Crystal record: Sc6Sn2SiTe3 (C2/m)

This crystal was modelled from Sc2SiTe (R-3m) by replacing 66.7% of the Si by Sn in an ordered pattern.

How was it computed?
The geometry is from r2SCAN (500 eV cutoff) under symmetry constraints. Values from PBEsol and the machine-learned potential PET-OMAD-S follow a separate relaxation.

Computing times, on virtual CPUs of a shared AMD EPYC server
Method | k-points | One run
r2SCAN | 5×5×5 | 94 s on 1 CPU
PBEsol | 5×5×5 | 54 s on 1 CPU
PET-OMAD-S | n/a | under 1 s on 1 CPU
One run is the wall time to compute the 12-atom cell from scratch, at fixed geometry with those k-points, plus any analysis of its bands, orbitals and charges, which differs between methods.

The density of states is a broadened average over interpolated bands, and can be 20% or more from the value at the Fermi level itself.

Where are the atoms?
The crystal is monoclinic (C2/m). Its primitive cell in extended XYZ format, in Å:
12
Lattice="0 0.0001 -7.1256 6.1652 -0.0001 3.5628 0 -6.8112 2.3753" pbc="T T T"
Si 0 0 0
Sn 4.119 0 0
Sn 2.046 0 -3.563
Sc 0 -5.241 0.11
Sc 4.2 -5.264 -0.054
Sc 1.965 -5.264 -3.617
Sc 1.965 -1.547 -1.134
Sc 0 -1.57 -4.861
Sc 4.2 -1.547 2.429
Te 4.067 -3.406 -2.375
Te 2.099 -3.406 1.188
Te 0 -3.406 -2.375

What does the calculation predict?
Property | r2SCAN | PBEsol | PET-OMAD-S
Formation energy (eV/atom) | −1.044 | −0.936 | −0.942
Volume per atom (Å³) | 24.93 | 23.82 | 23.82
Bulk modulus (GPa) | n/a | 68 | 66
Density of states within 0.4 eV of E_F (states/eV per atom) | 0.24 | 0.34 | n/a
Shear modulus (GPa) | n/a | 33 | 37

It has no band gap in r2SCAN, and the states at the Fermi level are mainly Sc d.

What is known of its stability?
At 0 K, r2SCAN finds no imaginary vibration at the zone centre. Its r2SCAN energy of mixing from Sc2SiTe and Sc2SnTe in the R-3m structure is +7 meV/atom.